Relaxed structures: CsNaCd2Sb2

Films of CsNaCd2Sb2 with (11-20) faces were cut to different thicknesses. Each has the bulk's composition, and bare surfaces. Indices refer to the conventional cell of the ordered crystal (P-3m1). The in-plane lattice was held at the bulk's, and all atoms relaxed.

CsNaCd2Sb2 (P-3m1), relaxed in r2SCAN+D3(BJ)-ATM:
{"group": "P-3m1", "cell": {"a": 4.86, "c": 9.412}, "sites": [["Cd", "2d", "1/3", "2/3", 0.3533], ["Cs", "1a", 0, 0, 0], ["Na", "1b", 0, 0, 0.5], ["Sb", "2d", "1/3", "2/3", 0.7098]]}

The (11-20) surface of CsNaCd2Sb2 (P-3m1), 4.8 Å film, relaxed in r2SCAN:
12
Lattice="9.577 0 0 0 8.4472 0 0 0 15.4239" pbc="T T F"
Na 4.788 4.224 5.622
Sb 2.938 1.574 6.307
Sb 6.639 6.873 6.307
Cd 5.812 1.113 6.887
Cs 0 4.224 6.921
Cd 3.765 7.334 6.887
Cs 0 0 8.503
Cd 3.765 3.11 8.537
Cd 5.812 5.337 8.537
Sb 6.639 2.649 9.117
Sb 2.938 5.798 9.117
Na 4.788 0 9.801

The (11-20) surface of CsNaCd2Sb2 (P-3m1), 4.8 Å film, relaxed in PBEsol:
12
Lattice="9.2776 0 0 0 8.3963 0 0 0 15.4239" pbc="T T F"
Na 4.639 4.198 5.657
Sb 2.792 1.54 6.324
Sb 6.485 6.856 6.324
Cd 5.64 1.125 6.892
Cs 0 4.198 6.919
Cd 3.638 7.272 6.892
Cs 0 0 8.505
Cd 3.638 3.074 8.532
Cd 5.64 5.323 8.532
Sb 6.485 2.658 9.1
Sb 2.792 5.738 9.1
Na 4.639 0 9.767

The (11-20) surface of CsNaCd2Sb2 (P-3m1), 4.8 Å film, relaxed in r2SCAN+D3(BJ)-ATM:
12
Lattice="9.4085 0 0 0 8.417 0 0 0 15.4239" pbc="T T F"
Na 4.704 4.209 5.617
Sb 2.867 1.571 6.294
Sb 6.541 6.846 6.294
Cd 5.728 1.114 6.885
Cs 0 4.209 6.884
Cd 3.681 7.303 6.885
Cs 0 0 8.54
Cd 3.681 3.094 8.539
Cd 5.728 5.323 8.539
Sb 6.541 2.638 9.13
Sb 2.867 5.779 9.13
Na 4.704 0 9.807

The (11-20) surface of CsNaCd2Sb2 (P-3m1), 7.3 Å film, relaxed in r2SCAN:
18
Lattice="9.577 0 0 0 8.4472 0 0 0 17.8478" pbc="T T F"
Cs 0 4.224 6.16
Sb 3.077 1.515 6.314
Sb 6.5 6.932 6.314
Cd 5.961 1.26 6.719
Cd 3.616 7.187 6.719
Na 4.788 4.224 6.799
Cs 0 0 8.924
Na 4.788 0 8.924
Cd 2.937 2.658 8.924
Sb 7.085 2.902 8.924
Sb 2.492 5.545 8.924
Cd 6.64 5.789 8.924
Na 4.788 4.224 11.049
Cd 5.961 1.26 11.129
Cd 3.616 7.187 11.129
Sb 3.077 1.515 11.534
Sb 6.5 6.932 11.534
Cs 0 4.224 11.688

The (11-20) surface of CsNaCd2Sb2 (P-3m1), 7.3 Å film, relaxed in PBEsol:
18
Lattice="9.2776 0 0 0 8.3963 0 0 0 17.8478" pbc="T T F"
Cs 0 4.198 6.217
Sb 2.941 1.497 6.325
Sb 6.336 6.9 6.325
Cd 5.797 1.264 6.716
Na 4.639 4.198 6.722
Cd 3.48 7.132 6.716
Cs 0 0 8.924
Na 4.639 0 8.924
Cd 2.89 2.645 8.924
Sb 6.875 2.89 8.924
Sb 2.402 5.507 8.924
Cd 6.387 5.752 8.924
Cd 5.797 1.264 11.132
Na 4.639 4.198 11.125
Cd 3.48 7.132 11.132
Sb 2.941 1.497 11.523
Sb 6.336 6.9 11.523
Cs 0 4.198 11.63

The (11-20) surface of CsNaCd2Sb2 (P-3m1), 7.3 Å film, relaxed in r2SCAN+D3(BJ)-ATM:
18
Lattice="9.4085 0 0 0 8.417 0 0 0 17.8478" pbc="T T F"
Cs 0 4.209 6.134
Sb 2.996 1.51 6.317
Sb 6.412 6.907 6.317
Cd 5.871 1.259 6.721
Cd 3.537 7.158 6.721
Na 4.704 4.209 6.797
Cs 0 0 8.924
Na 4.704 0 8.924
Cd 2.874 2.652 8.924
Sb 6.98 2.893 8.924
Sb 2.429 5.524 8.924
Cd 6.535 5.765 8.924
Cd 5.871 1.259 11.127
Na 4.704 4.209 11.051
Cd 3.537 7.158 11.127
Sb 2.996 1.51 11.531
Sb 6.412 6.907 11.531
Cs 0 4.209 11.714

The (11-20) surface of CsNaCd2Sb2 (P-3m1), 9.7 Å film, relaxed in r2SCAN:
24
Lattice="9.577 0 0 0 8.4472 0 0 0 20.2717" pbc="T T F"
Cs 0 4.224 6.05
Sb 3.045 1.501 6.378
Sb 6.532 6.947 6.378
Na 4.788 4.224 6.845
Cd 5.849 1.191 6.967
Cd 3.728 7.256 6.967
Cs 0 0 8.464
Sb 7.143 2.912 8.849
Sb 2.434 5.535 8.849
Cd 2.715 2.656 8.926
Cd 6.862 5.791 8.926
Na 4.788 0 9.625
Na 4.788 4.224 10.646
Cd 6.862 1.568 11.346
Cd 2.715 6.879 11.346
Sb 2.434 1.311 11.422
Sb 7.143 7.136 11.422
Cs 0 4.224 11.808
Cd 3.728 3.032 13.305
Cd 5.849 5.415 13.305
Na 4.788 0 13.427
Sb 6.532 2.723 13.894
Sb 3.045 5.724 13.894
Cs 0 0 14.222

The (11-20) surface of CsNaCd2Sb2 (P-3m1), 9.7 Å film, relaxed in PBEsol:
24
Lattice="9.2776 0 0 0 8.3963 0 0 0 20.2717" pbc="T T F"
Cs 0 4.198 6.098
Sb 2.908 1.477 6.401
Sb 6.37 6.919 6.401
Na 4.639 4.198 6.854
Cd 5.683 1.196 6.995
Cd 3.595 7.2 6.995
Cs 0 0 8.481
Cd 2.605 2.642 8.933
Sb 6.983 2.897 8.861
Sb 2.295 5.499 8.861
Cd 6.672 5.754 8.933
Na 4.639 0 9.624
Na 4.639 4.198 10.647
Cd 6.672 1.556 11.339
Cd 2.605 6.841 11.339
Sb 2.295 1.301 11.411
Sb 6.983 7.095 11.411
Cs 0 4.198 11.79
Cd 3.595 3.002 13.277
Cd 5.683 5.395 13.277
Na 4.639 0 13.418
Sb 6.37 2.721 13.871
Sb 2.908 5.675 13.871
Cs 0 0 14.174

The (11-20) surface of CsNaCd2Sb2 (P-3m1), 9.7 Å film, relaxed in r2SCAN+D3(BJ)-ATM:
24
Lattice="9.4085 0 0 0 8.417 0 0 0 20.2717" pbc="T T F"
Cs 0 4.209 6.034
Sb 2.968 1.498 6.376
Sb 6.441 6.919 6.376
Na 4.704 4.209 6.851
Cd 5.761 1.19 6.966
Cd 3.648 7.227 6.966
Cs 0 0 8.472
Cd 2.661 2.65 8.926
Sb 7.035 2.901 8.859
Sb 2.374 5.516 8.859
Cd 6.748 5.767 8.926
Na 4.704 0 9.611
Na 4.704 4.209 10.661
Cd 6.748 1.558 11.346
Cd 2.661 6.859 11.346
Sb 2.374 1.307 11.413
Sb 7.035 7.11 11.413
Cs 0 4.209 11.799
Cd 3.648 3.019 13.306
Cd 5.761 5.398 13.306
Na 4.704 0 13.421
Sb 6.441 2.71 13.896
Sb 2.968 5.707 13.896
Cs 0 0 14.238

The (11-20) surface of CsNaCd2Sb2 (P-3m1), 12.1 Å film, relaxed in r2SCAN:
30
Lattice="9.577 0 0 0 8.4472 0 0 0 22.6956" pbc="T T F"
Cs 0 4.224 6.183
Sb 3.038 1.538 6.327
Sb 6.539 6.909 6.327
Na 4.788 4.224 6.615
Cd 5.83 1.154 6.898
Cd 3.747 7.294 6.898
Cs 0 0 8.45
Cd 3.037 2.717 8.906
Sb 6.964 2.874 8.875
Sb 2.613 5.573 8.875
Cd 6.54 5.73 8.906
Na 4.788 0 9.58
Sb 2.496 1.37 11.348
Cd 6.943 1.48 11.348
Cs 0 4.224 11.348
Na 4.788 4.224 11.348
Cd 2.634 6.967 11.348
Sb 7.081 7.077 11.348
Na 4.788 0 13.116
Cd 3.037 2.717 13.79
Sb 6.964 2.874 13.821
Sb 2.613 5.573 13.821
Cd 6.54 5.73 13.79
Cs 0 0 14.246
Cd 5.83 1.154 15.798
Cd 3.747 7.294 15.798
Na 4.788 4.224 16.081
Sb 3.038 1.538 16.368
Sb 6.539 6.909 16.368
Cs 0 4.224 16.513

The (11-20) surface of CsNaCd2Sb2 (P-3m1), 12.1 Å film, relaxed in PBEsol:
30
Lattice="9.2776 0 0 0 8.3963 0 0 0 22.6956" pbc="T T F"
Sb 2.881 1.543 6.341
Sb 6.397 6.853 6.341
Cs 0 4.198 6.424
Na 4.639 4.198 6.397
Cd 5.657 1.128 6.865
Cd 3.62 7.268 6.865
Cs 0 0 8.508
Cd 3.204 2.691 8.922
Sb 6.611 2.845 8.916
Sb 2.667 5.552 8.916
Cd 6.074 5.706 8.922
Na 4.639 0 9.583
Sb 2.363 1.418 11.348
Cd 6.763 1.409 11.348
Cs 0 4.198 11.348
Na 4.639 4.198 11.348
Cd 2.515 6.987 11.348
Sb 6.915 6.978 11.348
Na 4.639 0 13.113
Cd 3.204 2.691 13.774
Sb 6.611 2.845 13.779
Sb 2.667 5.552 13.779
Cd 6.074 5.706 13.774
Cs 0 0 14.187
Cd 5.657 1.128 15.83
Cd 3.62 7.268 15.83
Cs 0 4.198 16.272
Na 4.639 4.198 16.299
Sb 2.881 1.543 16.354
Sb 6.397 6.853 16.354

The (11-20) surface of CsNaCd2Sb2 (P-3m1), 12.1 Å film, relaxed in r2SCAN+D3(BJ)-ATM:
30
Lattice="9.4085 0 0 0 8.417 0 0 0 22.6956" pbc="T T F"
Cs 0 4.209 6.227
Sb 2.954 1.541 6.325
Sb 6.455 6.876 6.325
Na 4.704 4.209 6.545
Cd 5.739 1.144 6.88
Cd 3.67 7.273 6.88
Cs 0 0 8.479
Cd 3.071 2.707 8.913
Sb 6.799 2.86 8.89
Sb 2.609 5.557 8.89
Cd 6.337 5.71 8.913
Na 4.704 0 9.567
Sb 2.44 1.379 11.348
Cd 6.814 1.458 11.348
Cs 0 4.209 11.348
Na 4.704 4.209 11.348
Cd 2.595 6.959 11.348
Sb 6.968 7.038 11.348
Na 4.704 0 13.129
Cd 3.071 2.707 13.782
Sb 6.799 2.86 13.806
Sb 2.609 5.557 13.806
Cd 6.337 5.71 13.782
Cs 0 0 14.217
Cd 5.739 1.144 15.816
Cd 3.67 7.273 15.816
Na 4.704 4.209 16.151
Sb 2.954 1.541 16.37
Sb 6.455 6.876 16.37
Cs 0 4.209 16.469
